Relaxed structures from a DFT study of Bi on Zr's site in ZrO2 (P42/nmc)

They can include metastable forms and reference structures, such as a clean host or a free molecule. Learned potentials proposed many of the starting structures, and made any amorphous part.

A periodic cell (BiO40Zr19, charge +1), relaxed in r2SCAN:
60
Lattice="3.6008 7.2017 -5.2272 3.6008 7.2017 5.2272 7.2017 -3.6008 -5.2272" pbc="T T T"
O 9.91 2.727 -8.105
O 8.087 4.492 -7.582
Zr 6.283 4.501 -6.547
Zr 9.854 4.486 -6.506
O 6.301 2.715 -5.482
O 9.909 2.684 -5.482
O 6.299 6.29 -5.509
O 9.902 6.296 -5.477
O 13.495 9.919 -5.489
O 8.078 0.906 -4.978
O 4.467 4.492 -4.984
O 8.127 4.492 -4.979
O 8.1 8.098 -4.95
O 11.733 8.091 -4.969
Zr 8.096 -0.892 -3.938
Zr 4.513 2.707 -3.909
Zr 8.105 2.7 -3.921
Zr 4.495 6.287 -3.946
Zr 8.111 6.288 -3.936
Zr 11.692 6.306 -3.898
Zr 8.112 9.913 -3.945
Zr 11.703 9.899 -3.925
O 6.313 -0.935 -2.861
O 2.705 2.695 -2.893
O 6.311 2.725 -2.868
O 9.898 2.675 -2.867
O 6.303 6.278 -2.905
O 9.896 6.334 -2.86
O 6.303 9.92 -2.905
O 9.896 9.873 -2.877
O 8.089 0.9 -2.364
O 4.506 4.496 -2.368
O 8.12 4.501 -2.362
O 4.504 8.097 -2.355
O 8.104 8.101 -2.354
O 11.724 8.111 -2.355
O 8.101 11.707 -2.368
O 4.515 0.895 -2.336
Zr 2.704 0.899 -1.309
Zr 6.304 0.876 -1.297
Zr 6.317 4.449 -1.339
Zr 2.725 4.5 -1.32
Zr 9.906 4.521 -1.298
Bi 6.303 8.101 -1.307
Zr 9.955 8.114 -1.28
Zr 6.292 11.753 -1.338
O 2.707 2.71 -0.281
O 6.315 2.68 -0.264
O 6.306 6.299 -0.264
O 6.303 9.901 -0.262
O 9.908 6.305 -0.25
O 4.539 4.506 0.244
O 0.903 0.901 0.276
O 8.076 4.507 0.26
O 4.487 8.099 0.288
O 8.122 8.101 0.288
Zr 4.492 6.289 1.32
Zr 8.117 6.291 1.327
O 6.302 6.303 2.333
O 4.494 8.106 2.891

A periodic cell (BiO40Zr19, charge -1), relaxed in r2SCAN:
60
Lattice="3.6008 7.2017 -5.2272 3.6008 7.2017 5.2272 7.2017 -3.6008 -5.2272" pbc="T T T"
O 9.878 2.579 -8.118
O 8.149 4.547 -7.579
Zr 6.322 4.515 -6.513
Zr 9.893 4.502 -6.502
O 6.349 2.691 -5.512
O 9.859 2.706 -5.511
O 6.349 6.324 -5.487
O 9.854 6.312 -5.519
O 13.552 9.855 -5.491
O 8.116 0.896 -4.951
O 8.087 4.501 -4.951
O 8.104 8.124 -5.011
O 11.585 8.123 -4.954
O 4.634 4.503 -4.944
Zr 8.09 -0.929 -3.948
Zr 4.477 2.709 -3.898
Zr 8.102 2.698 -3.921
Zr 4.474 6.301 -3.94
Zr 8.115 6.325 -3.948
Zr 11.709 6.324 -3.906
Zr 8.13 9.896 -3.938
Zr 11.702 9.9 -3.925
O 6.301 -0.762 -2.906
O 6.3 2.684 -2.893
O 9.908 2.716 -2.892
O 6.298 6.215 -2.909
O 9.907 6.165 -2.902
O 6.309 9.985 -2.908
O 9.929 10.02 -2.89
O 2.679 2.699 -2.836
O 4.338 8.106 -2.493
O 8.27 8.1 -2.496
O 4.479 0.946 -2.359
O 11.662 8.053 -2.352
O 8.115 0.95 -2.332
O 4.49 4.451 -2.329
O 8.096 4.452 -2.332
O 8.117 11.754 -2.328
Zr 2.704 0.9 -1.309
Zr 6.29 0.916 -1.334
Zr 2.687 4.484 -1.286
Zr 6.3 4.489 -1.342
Zr 9.92 4.482 -1.331
Bi 6.304 8.101 -1.31
Zr 9.919 8.097 -1.276
Zr 6.31 11.71 -1.34
O 2.659 2.676 -0.26
O 6.261 2.742 -0.264
O 9.957 6.288 -0.291
O 6.306 6.135 -0.124
O 6.306 10.063 -0.123
O 0.901 0.874 0.219
O 4.371 4.496 0.283
O 8.224 4.474 0.274
O 4.419 8.104 0.292
O 8.186 8.095 0.29
Zr 4.528 6.285 1.33
Zr 8.1 6.274 1.321
O 6.327 6.3 2.393
O 4.527 8.059 2.871

A periodic cell (BiO40Zr19, atomic moments summing to 0.9 μB), relaxed in r2SCAN:
60
Lattice="3.6008 7.2017 -5.2272 3.6008 7.2017 5.2272 7.2017 -3.6008 -5.2272" pbc="T T T"
O 9.895 2.663 -8.111
O 8.113 4.518 -7.578
Zr 6.301 4.506 -6.532
Zr 9.876 4.495 -6.509
O 6.326 2.705 -5.499
O 9.884 2.694 -5.499
O 6.324 6.303 -5.499
O 9.878 6.306 -5.499
O 13.523 9.892 -5.494
O 8.094 0.901 -4.964
O 4.543 4.497 -4.964
O 8.113 4.496 -4.964
O 8.097 8.109 -4.977
O 11.668 8.109 -4.961
Zr 8.095 -0.908 -3.94
Zr 4.498 2.707 -3.905
Zr 8.104 2.698 -3.923
Zr 4.489 6.294 -3.94
Zr 8.112 6.304 -3.94
Zr 11.699 6.312 -3.905
Zr 8.118 9.906 -3.94
Zr 11.704 9.9 -3.923
O 6.305 -0.86 -2.881
O 2.693 2.693 -2.866
O 6.306 2.709 -2.881
O 9.901 2.69 -2.881
O 6.301 6.234 -2.906
O 9.902 6.26 -2.88
O 9.914 9.937 -2.884
O 6.305 9.966 -2.906
O 4.428 8.101 -2.425
O 8.179 8.102 -2.424
O 11.698 8.084 -2.351
O 4.5 0.919 -2.345
O 8.099 0.921 -2.345
O 4.497 4.474 -2.346
O 8.11 4.479 -2.345
O 8.111 11.729 -2.346
Zr 2.703 0.898 -1.309
Zr 6.298 0.896 -1.313
Zr 2.706 4.494 -1.303
Zr 6.308 4.47 -1.335
Zr 9.912 4.502 -1.314
Bi 6.303 8.1 -1.309
Zr 9.934 8.104 -1.283
Zr 6.3 11.732 -1.335
O 2.685 2.695 -0.271
O 6.288 2.708 -0.267
O 9.932 6.293 -0.272
O 6.304 6.225 -0.193
O 6.303 9.976 -0.193
O 0.908 0.889 0.249
O 4.462 4.501 0.263
O 8.14 4.49 0.267
O 4.437 8.101 0.288
O 8.169 8.098 0.288
Zr 4.507 6.29 1.322
Zr 8.11 6.285 1.322
O 6.313 6.306 2.36
O 4.508 8.082 2.88

A periodic cell (BiO96Zr47, charge +1), relaxed in r2SCAN:
144
Lattice="0 -7.2017 10.4544 7.2017 -10.8025 0 7.2017 10.8025 0" pbc="T T T"
O 4.505 -6.308 0.268
O 8.103 -6.291 0.259
O 4.501 -2.712 0.259
O 8.099 -2.696 0.273
O 11.707 -2.696 0.271
O 0.897 0.902 0.28
O 4.504 0.9 0.281
O 8.096 0.9 0.27
O 11.709 0.899 0.271
O 4.5 4.513 0.258
O 8.099 4.495 0.267
O 8.102 8.09 0.258
Zr 8.093 -8.082 1.284
Zr 4.507 -4.511 1.301
Zr 8.096 -4.494 1.3
Zr 11.709 -4.493 1.3
Zr 0.891 -0.92 1.283
Zr 4.511 -0.919 1.285
Zr 8.101 -0.9 1.306
Zr 11.704 -0.9 1.306
Zr 4.509 2.722 1.282
Zr 8.102 2.698 1.306
Zr 11.703 2.697 1.306
Zr 8.097 6.292 1.301
O 6.306 -8.127 2.347
O 9.903 -8.083 2.322
O 2.701 -4.501 2.344
O 6.302 -4.502 2.344
O 9.903 -4.503 2.343
O 2.7 -0.92 2.321
O 6.298 -0.876 2.349
O 9.903 -0.903 2.344
O 13.508 -0.879 2.348
O 6.297 2.679 2.346
O 9.902 2.703 2.345
O 6.302 6.301 2.343
O 8.098 -9.904 2.882
O 4.505 -6.309 2.881
O 8.094 -6.298 2.875
O 0.895 -2.707 2.873
O 4.51 -2.707 2.873
O 8.099 -2.694 2.882
O 11.708 -2.695 2.882
O 4.505 0.9 2.882
O 8.114 0.901 2.883
O 11.691 0.899 2.884
O 4.507 4.506 2.875
O 8.098 4.493 2.88
Zr 2.701 -6.319 3.918
Zr 6.3 -6.301 3.922
Zr 9.9 -6.245 3.888
Zr 2.704 -2.758 3.886
Zr 6.304 -2.702 3.921
Zr 9.903 -2.685 3.917
Zr 13.505 -2.704 3.92
Bi 2.701 0.901 3.924
Zr 9.902 0.9 3.922
Zr 6.302 4.504 3.92
Zr 6.252 -9.905 3.954
Zr 6.351 0.903 3.953
O 6.303 -11.713 4.968
O 6.302 -8.096 4.967
O 9.905 -8.093 4.96
O 2.702 -4.52 4.951
O 6.302 -4.502 4.959
O 9.902 -4.483 4.953
O 13.504 -4.502 4.959
O 2.7 -0.909 4.958
O 6.302 -0.907 4.967
O 9.903 -0.894 4.965
O 6.302 2.71 4.967
O 9.903 2.693 4.964
O 4.513 -9.903 5.493
O 8.087 -9.901 5.519
O 4.501 -6.304 5.498
O 8.122 -6.302 5.496
O 11.681 -6.301 5.494
O 0.922 -2.701 5.491
O 4.481 -2.701 5.492
O 8.101 -2.7 5.497
O 11.703 -2.699 5.496
O 4.517 0.9 5.519
O 8.09 0.9 5.493
O 8.103 4.499 5.498
Zr 4.497 -8.098 6.54
Zr 0.9 -4.504 6.535
Zr 4.501 -4.504 6.535
Zr 8.101 -4.499 6.536
Zr 11.704 -4.499 6.536
Zr 8.107 -0.907 6.538
Zr 11.699 -0.907 6.539
Zr 8.106 2.705 6.54
Zr 8.085 -11.716 6.554
Zr 8.083 -8.09 6.559
Zr 11.721 -8.09 6.556
Zr 4.52 -0.913 6.556
O 6.293 -11.705 7.582
O 9.903 -11.709 7.559
O 2.7 -8.099 7.569
O 6.291 -8.101 7.583
O 9.903 -8.096 7.56
O 2.701 -4.494 7.564
O 6.302 -4.502 7.571
O 9.903 -4.509 7.569
O 13.503 -4.501 7.571
O 6.312 -0.902 7.583
O 9.903 -0.903 7.574
O 6.311 2.703 7.582
O 8.097 -13.498 8.105
O 4.498 -9.904 8.105
O 8.1 -9.903 8.119
O 0.902 -6.299 8.114
O 4.499 -6.299 8.115
O 8.098 -6.307 8.114
O 11.707 -6.307 8.113
O 4.506 -2.695 8.106
O 8.106 -2.704 8.109
O 11.7 -2.704 8.108
O 4.503 0.9 8.119
O 8.106 0.899 8.105
Zr 6.298 -13.503 9.146
Zr 2.701 -9.911 9.144
Zr 9.902 -9.897 9.15
Zr 2.701 -6.301 9.146
Zr 9.903 -6.3 9.147
Zr 2.7 -2.694 9.139
Zr 6.307 -2.7 9.146
Zr 9.903 -2.707 9.149
Zr 6.307 0.898 9.149
Zr 6.296 -9.905 9.15
Zr 6.298 -6.301 9.152
Zr 13.507 -6.3 9.151
O 6.309 -15.301 10.187
O 6.3 -11.705 10.19
O 9.903 -11.696 10.179
O 2.701 -8.105 10.175
O 6.293 -8.105 10.19
O 9.902 -8.099 10.183
O 13.512 -8.104 10.188
O 2.701 -4.497 10.172
O 6.294 -4.498 10.185
O 9.903 -4.505 10.187
O 6.304 -0.902 10.189
O 9.902 -0.909 10.185

A periodic cell (BiO96Zr47, charge -1), relaxed in r2SCAN:
144
Lattice="0 -7.2017 10.4544 7.2017 -10.8025 0 7.2017 10.8025 0" pbc="T T T"
O 0.919 0.901 0.208
O 4.483 0.899 0.208
O 4.503 -6.297 0.265
O 8.088 -6.301 0.273
O 4.509 -2.701 0.266
O 8.106 -2.704 0.287
O 11.699 -2.705 0.286
O 8.105 0.9 0.279
O 11.7 0.901 0.28
O 4.515 4.501 0.274
O 8.1 4.505 0.265
O 8.095 8.103 0.266
Zr 8.079 -8.117 1.292
Zr 4.502 -4.495 1.309
Zr 8.108 -4.507 1.323
Zr 11.699 -4.508 1.324
Zr 0.877 -0.886 1.288
Zr 4.526 -0.888 1.289
Zr 8.115 -0.908 1.313
Zr 11.691 -0.907 1.312
Zr 4.524 2.683 1.291
Zr 8.109 2.712 1.301
Zr 11.696 2.713 1.301
Zr 8.101 6.308 1.308
O 6.277 -8 2.326
O 9.902 -8.033 2.301
O 2.7 -4.49 2.327
O 6.301 -4.501 2.337
O 2.701 -0.968 2.296
O 6.325 -1.002 2.329
O 13.48 -1 2.327
O 9.902 2.699 2.342
O 6.326 2.8 2.325
O 6.304 6.302 2.336
O 9.903 -4.51 2.358
O 9.903 -0.899 2.367
O 7.94 -9.902 2.742
O 4.663 0.899 2.742
O 4.478 -6.266 2.879
O 8.102 -6.278 2.904
O 0.901 -2.722 2.897
O 4.501 -2.725 2.897
O 8.125 -2.736 2.901
O 11.68 -2.737 2.901
O 8.098 0.899 2.878
O 11.707 0.9 2.878
O 4.501 4.523 2.903
O 8.125 4.534 2.879
Zr 6.274 -9.904 3.931
Zr 2.7 -6.288 3.919
Zr 6.291 -6.301 3.917
Zr 9.902 -6.292 3.914
Zr 2.701 -2.709 3.905
Zr 6.305 -2.702 3.922
Zr 9.903 -2.717 3.94
Zr 13.5 -2.703 3.921
Bi 2.702 0.9 3.917
Zr 6.329 0.899 3.931
Zr 9.902 0.896 3.931
Zr 6.311 4.502 3.916
O 6.246 -11.698 4.946
O 6.246 -8.107 4.942
O 13.504 -4.502 4.949
O 6.356 -0.895 4.947
O 6.359 2.695 4.941
O 9.902 2.712 4.937
O 2.7 -4.475 4.959
O 6.301 -4.502 4.95
O 9.904 -4.53 4.983
O 9.904 -0.912 4.957
O 9.902 -7.957 5.108
O 2.701 -1.047 5.104
O 4.457 -9.904 5.503
O 8.016 -9.902 5.537
O 4.487 -6.289 5.486
O 8.002 -6.298 5.519
O 11.805 -6.299 5.519
O 0.799 -2.702 5.512
O 4.601 -2.703 5.513
O 8.116 -2.713 5.513
O 11.69 -2.713 5.512
O 4.588 0.9 5.538
O 8.147 0.898 5.503
O 8.115 4.513 5.486
Zr 4.502 -8.093 6.52
Zr 0.892 -4.498 6.526
Zr 4.51 -4.498 6.526
Zr 8.097 -4.507 6.54
Zr 11.708 -4.508 6.54
Zr 8.104 -0.905 6.533
Zr 11.701 -0.905 6.532
Zr 8.102 2.709 6.519
Zr 8.115 -11.716 6.558
Zr 8.12 -8.09 6.559
Zr 11.688 -8.089 6.559
Zr 4.486 -0.913 6.558
O 6.293 -11.71 7.573
O 9.901 -11.669 7.636
O 2.701 -8.098 7.551
O 6.294 -8.095 7.568
O 9.903 -8.13 7.639
O 2.701 -4.493 7.553
O 6.3 -4.5 7.577
O 9.903 -4.509 7.576
O 13.505 -4.5 7.577
O 6.309 -0.907 7.573
O 9.903 -0.908 7.571
O 6.312 2.708 7.569
O 8.109 -13.492 8.118
O 4.501 -9.902 8.108
O 8.096 -9.903 8.142
O 0.899 -6.298 8.079
O 4.503 -6.299 8.079
O 8.11 -6.313 8.122
O 11.696 -6.313 8.122
O 4.494 -2.689 8.118
O 8.101 -2.705 8.119
O 11.704 -2.706 8.119
O 4.507 0.901 8.142
O 8.103 0.899 8.108
Zr 2.701 -9.9 9.144
Zr 6.293 -9.906 9.15
Zr 2.701 -6.299 9.123
Zr 6.289 -6.305 9.132
Zr 13.516 -6.304 9.132
Zr 9.902 -2.696 9.143
Zr 6.31 0.896 9.15
Zr 6.302 -13.497 9.151
Zr 9.902 -9.91 9.171
Zr 9.902 -6.308 9.173
Zr 2.701 -2.696 9.166
Zr 6.301 -2.695 9.151
O 6.304 -15.312 10.178
O 6.301 -11.701 10.182
O 9.903 -11.712 10.222
O 2.702 -8.1 10.153
O 6.3 -8.095 10.18
O 9.903 -8.102 10.219
O 13.506 -8.095 10.18
O 2.7 -4.501 10.161
O 6.3 -4.51 10.178
O 9.902 -4.495 10.184
O 6.303 -0.899 10.182
O 9.902 -0.898 10.177

A periodic cell (BiO96Zr47, atomic moments summing to 0.9 μB), relaxed in r2SCAN:
144
Lattice="0 -7.2017 10.4544 7.2017 -10.8025 0 7.2017 10.8025 0" pbc="T T T"
O 0.905 0.902 0.248
O 4.499 0.9 0.248
O 4.502 -6.3 0.267
O 8.098 -6.293 0.262
O 4.504 -2.708 0.26
O 8.101 -2.703 0.276
O 11.705 -2.702 0.276
O 8.1 0.9 0.274
O 11.707 0.9 0.275
O 4.505 4.508 0.263
O 8.102 4.502 0.267
O 8.101 8.096 0.261
Zr 8.091 -8.095 1.288
Zr 4.503 -4.501 1.305
Zr 8.103 -4.502 1.311
Zr 11.704 -4.502 1.311
Zr 0.889 -0.906 1.286
Zr 4.514 -0.908 1.287
Zr 8.106 -0.905 1.309
Zr 11.7 -0.904 1.309
Zr 4.513 2.707 1.287
Zr 8.105 2.704 1.304
Zr 11.7 2.705 1.304
Zr 8.101 6.301 1.305
O 6.293 -8.078 2.337
O 9.903 -8.033 2.311
O 2.701 -4.497 2.34
O 6.302 -4.501 2.34
O 2.702 -0.967 2.308
O 6.311 -0.923 2.339
O 13.497 -0.921 2.339
O 6.31 2.721 2.338
O 9.903 2.703 2.343
O 6.303 6.301 2.341
O 9.904 -4.505 2.35
O 9.904 -0.904 2.351
O 8.027 -9.899 2.808
O 4.578 0.898 2.808
O 4.497 -6.294 2.881
O 8.097 -6.288 2.891
O 0.894 -2.713 2.885
O 4.508 -2.715 2.887
O 8.108 -2.708 2.889
O 11.698 -2.709 2.888
O 8.109 0.9 2.883
O 11.697 0.901 2.883
O 4.509 4.513 2.889
O 8.108 4.508 2.881
Zr 6.271 -9.901 3.938
Zr 2.702 -6.304 3.917
Zr 6.296 -6.296 3.92
Zr 9.905 -6.271 3.906
Zr 2.701 -2.731 3.901
Zr 6.307 -2.706 3.921
Zr 9.903 -2.698 3.925
Zr 13.5 -2.705 3.919
Bi 2.702 0.9 3.92
Zr 6.334 0.899 3.938
Zr 9.903 0.899 3.924
Zr 6.309 4.505 3.918
O 6.284 -11.709 4.952
O 6.286 -8.095 4.953
O 9.907 -8.029 5.036
O 2.701 -4.504 4.954
O 6.303 -4.501 4.957
O 9.904 -4.499 4.963
O 13.504 -4.502 4.957
O 2.698 -0.974 5.032
O 6.319 -0.907 4.954
O 9.903 -0.9 4.959
O 6.321 2.706 4.952
O 9.904 2.701 4.952
O 4.5 -9.902 5.494
O 8.031 -9.902 5.529
O 4.496 -6.298 5.493
O 8.082 -6.298 5.505
O 11.728 -6.297 5.505
O 0.877 -2.706 5.5
O 4.522 -2.704 5.5
O 8.107 -2.704 5.502
O 11.699 -2.704 5.502
O 4.573 0.901 5.53
O 8.104 0.9 5.494
O 8.108 4.505 5.493
Zr 4.501 -8.097 6.529
Zr 0.898 -4.501 6.531
Zr 4.505 -4.5 6.531
Zr 8.101 -4.503 6.538
Zr 11.705 -4.502 6.538
Zr 8.105 -0.904 6.534
Zr 11.701 -0.904 6.533
Zr 8.104 2.705 6.529
Zr 8.095 -11.714 6.552
Zr 8.097 -8.092 6.555
Zr 11.71 -8.092 6.556
Zr 4.507 -0.911 6.552
O 6.292 -11.707 7.578
O 9.902 -11.698 7.59
O 2.702 -8.098 7.561
O 6.294 -8.098 7.577
O 9.904 -8.106 7.594
O 2.701 -4.494 7.561
O 6.302 -4.501 7.573
O 9.903 -4.507 7.572
O 13.504 -4.501 7.573
O 6.31 -0.904 7.578
O 9.903 -0.903 7.569
O 6.313 2.705 7.578
O 8.1 -13.499 8.11
O 4.501 -9.902 8.105
O 8.101 -9.905 8.127
O 0.902 -6.299 8.098
O 4.501 -6.299 8.098
O 8.101 -6.307 8.118
O 11.706 -6.306 8.118
O 4.503 -2.696 8.11
O 8.104 -2.702 8.111
O 11.702 -2.701 8.111
O 4.503 0.9 8.127
O 8.104 0.901 8.105
Zr 6.3 -13.5 9.148
Zr 2.701 -9.904 9.141
Zr 6.298 -9.905 9.148
Zr 2.702 -6.299 9.136
Zr 6.295 -6.302 9.147
Zr 13.512 -6.302 9.147
Zr 2.702 -2.693 9.148
Zr 6.305 -2.697 9.148
Zr 9.903 -2.701 9.147
Zr 6.307 0.898 9.148
Zr 9.903 -9.904 9.159
Zr 9.903 -6.306 9.156
O 6.305 -15.302 10.183
O 6.302 -11.703 10.188
O 9.903 -11.704 10.197
O 2.703 -8.101 10.166
O 6.3 -8.103 10.186
O 9.904 -8.103 10.198
O 13.508 -8.103 10.186
O 2.701 -4.498 10.168
O 6.299 -4.5 10.183
O 9.903 -4.502 10.184
O 6.303 -0.9 10.187
O 9.903 -0.901 10.181

A periodic cell (BiO40Zr19, charge +1), relaxed in HSE06:
60
Lattice="3.6008 7.2017 -5.2272 3.6008 7.2017 5.2272 7.2017 -3.6008 -5.2272" pbc="T T T"
O 9.915 2.739 -8.12
O 8.087 4.489 -7.567
Zr 6.283 4.497 -6.551
Zr 9.855 4.486 -6.5
O 6.304 2.717 -5.496
O 9.904 2.681 -5.497
O 6.296 6.285 -5.528
O 9.898 6.298 -5.485
O 13.493 9.919 -5.505
O 8.072 0.907 -4.967
O 4.455 4.485 -4.976
O 8.134 4.491 -4.966
O 11.745 8.088 -4.953
O 8.098 8.099 -4.929
Zr 8.107 9.923 -3.95
Zr 8.104 -0.888 -3.938
Zr 4.518 2.701 -3.908
Zr 8.105 2.699 -3.923
Zr 4.5 6.278 -3.949
Zr 8.107 6.285 -3.938
Zr 11.681 6.302 -3.897
Zr 11.703 9.9 -3.924
O 6.321 -0.947 -2.869
O 2.703 2.694 -2.915
O 6.312 2.731 -2.879
O 9.896 2.669 -2.878
O 6.304 6.263 -2.929
O 9.889 6.347 -2.868
O 6.304 9.935 -2.929
O 9.892 9.862 -2.892
O 4.503 4.492 -2.361
O 8.104 11.71 -2.36
O 4.519 0.892 -2.316
O 8.086 0.901 -2.349
O 8.122 4.498 -2.349
O 4.532 8.096 -2.317
O 8.074 8.101 -2.317
O 11.724 8.112 -2.34
Zr 2.704 0.899 -1.307
Zr 6.305 0.876 -1.291
Zr 6.315 4.449 -1.344
Zr 2.725 4.502 -1.323
Zr 9.904 4.521 -1.293
Bi 6.303 8.102 -1.307
Zr 9.954 8.113 -1.274
Zr 6.292 11.751 -1.344
O 2.71 2.714 -0.301
O 6.317 2.68 -0.278
O 6.306 6.328 -0.301
O 9.912 6.301 -0.258
O 6.302 9.873 -0.3
O 0.906 0.9 0.297
O 4.55 4.514 0.251
O 8.065 4.512 0.275
O 4.471 8.1 0.312
O 8.137 8.1 0.312
Zr 4.487 6.296 1.319
Zr 8.127 6.297 1.332
O 6.302 6.306 2.312
O 4.49 8.108 2.91

A periodic cell (BiO40Zr19, charge -1), relaxed in HSE06:
60
Lattice="3.6008 7.2017 -5.2272 3.6008 7.2017 5.2272 7.2017 -3.6008 -5.2272" pbc="T T T"
O 9.879 2.576 -8.133
O 8.149 4.548 -7.565
Zr 6.322 4.516 -6.511
Zr 9.892 4.501 -6.501
O 6.355 2.691 -5.529
O 9.856 2.705 -5.527
O 6.352 6.324 -5.501
O 9.851 6.313 -5.533
O 13.554 9.858 -5.506
O 8.102 8.125 -4.995
O 8.117 0.896 -4.938
O 4.638 4.504 -4.927
O 8.087 4.502 -4.938
O 11.581 8.124 -4.937
Zr 8.089 -0.929 -3.946
Zr 4.476 2.71 -3.899
Zr 8.105 2.699 -3.919
Zr 4.478 6.301 -3.935
Zr 8.114 6.326 -3.944
Zr 11.706 6.32 -3.907
Zr 8.128 9.897 -3.931
Zr 11.706 9.9 -3.923
O 6.297 -0.76 -2.921
O 2.679 2.699 -2.851
O 6.299 2.684 -2.907
O 9.909 2.717 -2.908
O 6.299 6.218 -2.919
O 9.907 6.163 -2.92
O 6.306 9.983 -2.917
O 9.932 10.026 -2.906
O 4.333 8.107 -2.478
O 8.272 8.099 -2.48
O 4.479 0.948 -2.342
O 8.113 0.952 -2.315
O 4.49 4.448 -2.314
O 8.096 4.448 -2.315
O 11.661 8.053 -2.338
O 8.12 11.754 -2.314
Zr 2.701 0.897 -1.311
Zr 6.291 0.916 -1.335
Zr 2.686 4.485 -1.286
Zr 6.301 4.488 -1.343
Zr 9.92 4.481 -1.337
Bi 6.304 8.097 -1.31
Zr 9.917 8.094 -1.277
Zr 6.31 11.716 -1.342
O 2.656 2.675 -0.274
O 6.26 2.742 -0.277
O 9.957 6.284 -0.305
O 6.302 6.13 -0.139
O 6.306 10.069 -0.14
O 0.902 0.874 0.234
O 4.369 4.493 0.3
O 8.23 4.473 0.29
O 4.422 8.103 0.3
O 8.185 8.098 0.3
Zr 4.529 6.288 1.331
Zr 8.1 6.277 1.315
O 6.329 6.301 2.376
O 4.528 8.056 2.885

A periodic cell (BiO40Zr19, net moment 1 μB), relaxed in HSE06:
60
Lattice="3.6008 7.2017 -5.2272 3.6008 7.2017 5.2272 7.2017 -3.6008 -5.2272" pbc="T T T"
O 9.896 2.665 -8.123
O 8.111 4.517 -7.562
Zr 6.302 4.502 -6.531
Zr 9.867 4.492 -6.504
O 6.331 2.705 -5.511
O 9.876 2.69 -5.508
O 6.325 6.303 -5.516
O 9.878 6.306 -5.509
O 13.517 9.89 -5.507
O 4.538 4.493 -4.951
O 8.101 8.111 -4.957
O 8.093 0.901 -4.949
O 8.113 4.498 -4.949
O 11.668 8.105 -4.945
Zr 8.093 -0.907 -3.944
Zr 4.499 2.704 -3.9
Zr 8.1 2.699 -3.919
Zr 4.485 6.284 -3.939
Zr 8.108 6.303 -3.939
Zr 11.69 6.314 -3.897
Zr 8.115 9.91 -3.934
Zr 11.705 9.898 -3.919
O 6.308 -0.859 -2.891
O 2.691 2.698 -2.885
O 6.302 2.707 -2.889
O 9.902 2.694 -2.892
O 6.297 6.227 -2.928
O 9.898 6.261 -2.891
O 9.911 9.937 -2.898
O 6.301 9.973 -2.926
O 4.432 8.102 -2.399
O 8.175 8.099 -2.401
O 4.496 0.918 -2.324
O 8.099 0.929 -2.329
O 4.494 4.475 -2.331
O 8.109 4.472 -2.33
O 11.692 8.088 -2.334
O 8.11 11.726 -2.333
Zr 2.701 0.898 -1.307
Zr 6.299 0.898 -1.313
Zr 2.698 4.494 -1.308
Zr 6.308 4.467 -1.339
Zr 9.905 4.499 -1.31
Bi 6.311 8.096 -1.313
Zr 9.933 8.103 -1.273
Zr 6.3 11.731 -1.337
O 2.683 2.695 -0.288
O 6.29 2.707 -0.276
O 9.931 6.289 -0.282
O 6.302 6.23 -0.214
O 6.303 9.966 -0.213
O 0.905 0.885 0.271
O 4.466 4.502 0.275
O 8.136 4.49 0.285
O 4.426 8.101 0.31
O 8.18 8.098 0.315
Zr 4.507 6.29 1.33
Zr 8.115 6.284 1.323
O 6.313 6.301 2.342
O 4.506 8.083 2.901

A periodic cell (BiO40Zr19, charge +1), relaxed in DD-RSH-CAM:
60
Lattice="3.6008 7.2017 -5.2272 3.6008 7.2017 5.2272 7.2017 -3.6008 -5.2272" pbc="T T T"
O 9.916 2.743 -8.133
O 8.084 4.487 -7.553
Zr 6.282 4.497 -6.557
Zr 9.853 4.486 -6.499
O 6.307 2.721 -5.508
O 9.902 2.678 -5.508
O 6.296 6.283 -5.544
O 9.896 6.299 -5.494
O 13.491 9.921 -5.519
O 8.065 0.907 -4.954
O 4.451 4.483 -4.968
O 8.142 4.492 -4.955
O 8.095 8.1 -4.914
O 11.747 8.087 -4.94
Zr 4.499 6.273 -3.952
Zr 8.108 9.927 -3.952
Zr 8.1 -0.887 -3.939
Zr 4.518 2.703 -3.908
Zr 8.104 2.699 -3.922
Zr 8.107 6.284 -3.937
Zr 11.678 6.303 -3.892
Zr 11.704 9.9 -3.924
O 6.303 6.248 -2.952
O 6.303 9.951 -2.951
O 6.321 -0.952 -2.876
O 2.703 2.69 -2.93
O 6.311 2.739 -2.892
O 9.897 2.661 -2.891
O 9.888 6.352 -2.876
O 9.892 9.858 -2.905
O 4.502 4.49 -2.35
O 8.105 11.711 -2.35
O 4.521 0.891 -2.301
O 8.084 0.904 -2.338
O 8.126 4.495 -2.337
O 4.534 8.096 -2.302
O 8.074 8.102 -2.301
O 11.725 8.115 -2.326
Zr 2.703 0.899 -1.31
Zr 6.307 0.876 -1.288
Zr 6.317 4.448 -1.347
Zr 2.725 4.502 -1.33
Zr 9.902 4.522 -1.287
Bi 6.305 8.1 -1.306
Zr 9.956 8.114 -1.271
Zr 6.291 11.754 -1.345
O 2.711 2.716 -0.316
O 6.319 2.678 -0.292
O 6.306 6.328 -0.317
O 9.913 6.3 -0.268
O 6.301 9.872 -0.316
O 0.911 0.899 0.313
O 4.554 4.515 0.259
O 8.061 4.512 0.288
O 4.455 8.1 0.333
O 8.152 8.1 0.334
Zr 4.488 6.295 1.32
Zr 8.132 6.296 1.334
O 6.304 6.31 2.296
O 4.486 8.109 2.926
